Relaxed structures: LiIrIn2

In LiIrIn2, every Ir atom was replaced by Rh or Pt. Each began in the structure of LiIrIn2, and the atoms and the lattice relaxed within its symmetry.

LiIrIn2 (Fm-3m), relaxed in PBEsol (GPAW):
{"group": "Fm-3m", "cell": {"a": 6.439}, "sites": [["In", "8c", 0.25, 0.25, 0.25], ["Ir", "4a", 0, 0, 0], ["Li", "4b", 0, 0, 0.5]]}

LiIrIn2 (Fm-3m), relaxed in BLYP (SIESTA):
{"group": "Fm-3m", "cell": {"a": 6.664}, "sites": [["In", "8c", 0.25, 0.25, 0.25], ["Ir", "4a", 0, 0, 0], ["Li", "4b", 0, 0, 0.5]]}

LiRhIn2 (Fm-3m), relaxed in PBEsol (GPAW):
{"group": "Fm-3m", "cell": {"a": 6.43}, "sites": [["In", "8c", 0.25, 0.25, 0.25], ["Li", "4b", 0, 0, 0.5], ["Rh", "4a", 0, 0, 0]]}

LiPtIn2 (Fm-3m), relaxed in PBEsol (GPAW):
{"group": "Fm-3m", "cell": {"a": 6.506}, "sites": [["In", "8c", 0.25, 0.25, 0.25], ["Li", "4b", 0, 0, 0.5], ["Pt", "4a", 0, 0, 0]]}

LiPtIn2 (Fm-3m), relaxed in LDA (VASP):
{"group": "Fm-3m", "cell": {"a": 6.456}, "sites": [["In", "8c", 0.25, 0.25, 0.25], ["Li", "4b", 0, 0, 0.5], ["Pt", "4a", 0, 0, 0]]}

LiPtIn2 (Fm-3m), relaxed in BLYP (SIESTA):
{"group": "Fm-3m", "cell": {"a": 6.783}, "sites": [["In", "8c", 0.25, 0.25, 0.25], ["Li", "4b", 0, 0, 0.5], ["Pt", "4a", 0, 0, 0]]}
